Crystal record: LaScSe3 (Pnma)

This crystal was derived from LaLuO3 (Pnma) by replacing O by Se, then replacing Lu by Sc.

Structure relaxed by r2SCAN in our DFT code. Also run on that structure: the hybrid HSE06 (our DFT code). Relaxed separately: PBEsol (our DFT code) and the machine-learned potential PET-OMat-S+D3(BJ).

Computing times, on virtual CPUs of a shared AMD EPYC server
Method | k-points | One run
r2SCAN (our DFT code) | 3×2×3 | 1.9 min on 2 CPUs
PBEsol (our DFT code) | 3×2×3 | 76 s on 1 CPU
mBEEF (VASP) | 3×2×3 | not given
r2SCAN+SOC (our DFT code) | 3×2×3 | 2.1 min on 6 CPUs
DD-RSH-CAM (VASP) | 2×1×2 | not given
HSE06 (our DFT code) | 3×2×3 | 1.7 min on 4 CPUs
PET-OMat-S+D3(BJ) | n/a | under 1 s on 1 CPU
One run is the wall time to compute the 20-atom cell from scratch, at fixed geometry with those k-points, plus any analysis of its bands, orbitals and charges, which differs between methods. One run of DD-RSH-CAM (VASP) leaves out the run for its permittivity. Semilocal runs correct the energies, forces and stresses of HSE06 (our DFT code) for a coarse k-mesh, and a single run's time leaves them out.

The HSE06 k-mesh is coarse, which can put its gap about 0.05 eV off.

data_LaScSe3
_symmetry_space_group_name_H-M 'Pnma'
_symmetry_Int_Tables_number 62
_cell_length_a 7.552
_cell_length_b 10.063
_cell_length_c 6.831
_cell_angle_alpha 90
_cell_angle_beta 90
_cell_angle_gamma 90
loop_
_atom_site_label
_atom_site_fract_x
_atom_site_fract_y
_atom_site_fract_z
Se1 0.0315 0.75 0.124
Se2 0.3135 0.0594 0.1766
La1 0.1013 0.25 0.4614
Sc1 0 0 0

La has 8 Se at 2.99 to 3.50 Å; Sc has 6 Se at 2.67 to 2.72 Å.

Property | Method and value
Band gap (eV) | r2SCAN gives 1.64, HSE06 gives 2.26, PBEsol gives 1.18
Formation energy (eV/atom) | r2SCAN gives −2.186, PBEsol gives −1.898, PET-OMat-S+D3(BJ) gives −1.924
Volume per atom (Å³) | r2SCAN gives 25.95, PBEsol gives 24.85, PET-OMat-S+D3(BJ) gives 25.04
Mean static permittivity | r2SCAN gives 22.7
Bulk modulus (GPa) | PBEsol gives 65, PET-OMat-S+D3(BJ) gives 64
Harmonic-mean electron mass (m_e) | r2SCAN gives 0.868, HSE06 gives 0.783
Harmonic-mean hole mass (m_e) | r2SCAN gives 0.38, HSE06 gives 0.37, PBEsol gives 0.32
Long-wavelength refractive index | r2SCAN gives 2.88

In r2SCAN the gap is direct; the valence edge is mainly Se p; the conduction edge is mainly Sc d.

At 0 K, r2SCAN finds no imaginary vibration at the zone centre.